Relaxed structures: HfSiO4

In HfSiO4, every Hf atom was replaced by C, Ti or Sn. Each began in the structure of HfSiO4, and the atoms and the lattice relaxed within its symmetry.

SnSiO4 (P-3m1), unstable to distortion according to a learned potential, relaxed in PBE (GPAW):
{"group": "P-3m1", "cell": {"a": 5.601, "c": 9.916}, "sites": [["O", "2d", "1/3", "2/3", 0.2889], ["O", "3e", 0, 0.5, 0], ["O", "3f", 0, 0.5, 0.5], ["Si", "2d", "1/3", "2/3", 0.453], ["Sn", "2d", "1/3", "2/3", 0.0957]]}

TiSiO4 (P-3m1), held on the lattice of HfSiO4, relaxed in r2SCAN (VASP):
{"group": "P-3m1", "cell": {"a": 5.504, "c": 10.126}, "sites": [["O", "2d", "1/3", "2/3", 0.279], ["O", "3e", 0, 0.5, 0], ["O", "3f", 0, 0.5, 0.5], ["Si", "2d", "1/3", "2/3", 0.4453], ["Ti", "2d", "1/3", "2/3", 0.0876]]}
